Relaxed structures: GeBiSbTe4

One point defect at a time was put into GeBiSbTe4: Te-on-Ge antisite; Te-on-Sb antisite. The perfect cell has 28 atoms. Its lattice was held, and the atoms relaxed.

A neutral Te-on-Ge antisite in GeBiSbTe4 (R3m), 28-atom cell, relaxed in rev-vdW-DF2 (VASP):
{"group": "R3m", "cell": {"a": 8.629, "c": 41.558}, "sites": [["Bi", "3a", 0, 0, 0.0723], ["Bi", "9b", 0.1689, 0.3378, 0.4057], ["Ge", "9b", 0.17, 0.34, 0.2586], ["Sb", "3a", 0, 0, 0.5048], ["Sb", "9b", 0.1679, 0.3357, 0.8359], ["Te", "3a", 0, 0, 0.211], ["Te", "3a", 0, 0, 0.3658], ["Te", "3a", 0, 0, 0.6281], ["Te", "3a", 0, 0, 0.7907], ["Te", "3a", 0, 0, 0.9443], ["Te", "9b", 0.0006, 0.5003, 0.79], ["Te", "9b", 0.1671, 0.3342, 0.6957], ["Te", "9b", 0.1678, 0.3356, 0.545], ["Te", "9b", 0.1919, 0.3837, 0.9633]]}

A neutral Te-on-Sb antisite in GeBiSbTe4 (R3m), 28-atom cell, relaxed in rev-vdW-DF2 (VASP):
{"group": "R3m", "cell": {"a": 8.629, "c": 41.558}, "sites": [["Bi", "3a", 0, 0, 0.5738], ["Bi", "9b", 0.1672, 0.3344, 0.9045], ["Ge", "3a", 0, 0, 0.4296], ["Ge", "9b", 0.1671, 0.3342, 0.7621], ["Sb", "9b", 0.1672, 0.3343, 0.3363], ["Te", "3a", 0, 0, 0.0078], ["Te", "3a", 0, 0, 0.1299], ["Te", "3a", 0, 0, 0.2897], ["Te", "3a", 0, 0, 0.7117], ["Te", "3a", 0, 0, 0.8617], ["Te", "9b", 0.1674, 0.3348, 0.1959], ["Te", "9b", 0.1675, 0.335, 0.6238], ["Te", "9b", 0.1679, 0.3357, 0.4627], ["Te", "9b", 0.1726, 0.3452, 0.0465]]}
